Relaxed structures: SrMnGe

A uniaxial stress strained SrMnGe along [001]. Positive strain is tensile. The atoms and the rest of the lattice relaxed, so that the only stress is the imposed one.

SrMnGe (P4/nmm), -2% uniaxial strain along [001], spin-polarized, relaxed in PBEsol:
{"group": "P4/nmm", "origin": 2, "cell": {"a": 3.984, "c": 8.856}, "sites": [["Ge", "2c", 0.25, 0.25, 0.1557], ["Mn", "2a", 0.25, 0.75, 0], ["Sr", "2c", 0.25, 0.25, 0.687]]}

SrMnGe (P4/nmm), -1% uniaxial strain along [001], spin-polarized, relaxed in PBEsol:
{"group": "P4/nmm", "origin": 2, "cell": {"a": 3.978, "c": 8.947}, "sites": [["Ge", "2c", 0.25, 0.25, 0.1544], ["Mn", "2a", 0.25, 0.75, 0], ["Sr", "2c", 0.25, 0.25, 0.6882]]}

SrMnGe (P4/nmm), +1% uniaxial strain along [001], spin-polarized, relaxed in PBEsol:
{"group": "P4/nmm", "origin": 2, "cell": {"a": 3.965, "c": 9.127}, "sites": [["Ge", "2c", 0.25, 0.25, 0.152], ["Mn", "2a", 0.25, 0.75, 0], ["Sr", "2c", 0.25, 0.25, 0.6907]]}

SrMnGe (P4/nmm), +2% uniaxial strain along [001], spin-polarized, relaxed in PBEsol:
{"group": "P4/nmm", "origin": 2, "cell": {"a": 3.959, "c": 9.218}, "sites": [["Ge", "2c", 0.25, 0.25, 0.1508], ["Mn", "2a", 0.25, 0.75, 0], ["Sr", "2c", 0.25, 0.25, 0.692]]}

SrMnGe (P4/nmm), +2% uniaxial strain along [001], other dimensions held, spin-polarized, relaxed in PBEsol:
{"group": "P4/nmm", "origin": 2, "cell": {"a": 3.971, "c": 9.218}, "sites": [["Ge", "2c", 0.25, 0.25, 0.1503], ["Mn", "2a", 0.25, 0.75, 0], ["Sr", "2c", 0.25, 0.25, 0.6929]]}
